RbGeVO4 (Pna21)

The starting structure is that of RbAlSiO4 (Pna21), with Al replaced by V, and Si replaced by Ge.

Method
VASP relaxed the atoms and the lattice in PBE+U, with PBE PAW potentials (O, V_pv, Ge_d, Rb_sv), a 520 eV cutoff, Gaussian smearing of 0.05 eV, U = 3.25 eV on V d and 3×3×4 k-points along the computed cell's own vectors. r2SCAN was run once at that geometry, with no U, from the same starting spins. The spins are collinear and spin–orbit coupling is left out, so no moment has an orbital part. An atom's moment is the part within a sphere round it, so the atoms' moments needn't add up to the cell's. In a test, such moments on V to Ni lay typically 0.2 to 0.4 μB from measured ordered moments. In a test, a search of spin orders like the one below ended with antiparallel spins for three in four known antiferromagnets, and with parallel ones for seven in eight ferromagnets.

Computing times, on virtual CPUs of a shared server
Method | k-points | Work | Runs | Total CPU time
PBE+U (VASP) | 3×3×4 | 1 cell of 28 atoms, relaxed | 6 | 4.7 h
r2SCAN (VASP) | 3×3×4 | 1 cell of 28 atoms, fixed geometry | 1 | 80 min
A total includes any relaxation, mostly from another method's geometry, and further runs for band edges, spin states, other properties or references, whose cells and meshes can differ.

A machine-learned potential finds that the relaxed structure, once disturbed, distorts and gains about 22 meV per atom or more. The PBE+U formation energy is against the pure elements, each relaxed by the same method but with no U on V. It includes the fitted corrections of Wang et al. (2021) that the Materials Project uses: −0.687 eV for each O and −1.700 eV for each V. In a test on known compounds, such values lay typically 0.05 eV per atom from measured enthalpies, and over 0.18 in one case of ten. It doesn't show whether the crystal is stable against other compounds.

Results
Property | Method and value
Net spin moment of the 28-atom cell | PBE+U gives 8.00 μB, r2SCAN gives 8.01 μB
Formation energy | PBE+U gives −2.246 eV/atom
Volume | PBE+U gives 18.09 Å³ per atom

In PBE+U the state given has parallel spins, and a gap at the computed k-points. Its spins started with sizes of 3 μB on V. The crystal was first relaxed from a start with parallel spins, and two other patterns of signs were then tried at that geometry. The first state is the one given. The nearest other had antiparallel spins that cancel, and lay within 1 meV per atom of V of it, above or below. So small a difference leaves the true order open. The relaxation kept the symmetry of the atoms and their starting spins. Any distortions of under 0.02 Å were then averaged out.

Structure
The crystal is orthorhombic, Pna21 (No. 33), with a = 9.053 Å, b = 9.721 Å, c = 5.755 Å. These and the sites are of the conventional cell, and the computed one has 28 atoms.

Element | Site | Position | Spin moment in PBE+U (μB) | Spin moment in r2SCAN (μB)
O | 4a | 0.2447, 0.2450, 0.1318 | 0.00 | 0.00
O | 4a | 0.2255, 0.4564, 0.7099 | 0.00 | 0.01
O | 4a | 0.2181, 0.5541, 0.2330 | −0.01 | 0.00
O | 4a | 0.0113, 0.0643, 0.9670 | 0.00 | 0.01
V | 4a | 0.3049, 0.4223, 0.0179 | 1.87 | 1.82
Ge | 4a | 0.2030, 0.0810, 0.0131 | 0.02 | 0.03
Rb | 4a | 0.0023, 0.2889, 0.4950 | 0.00 | 0.00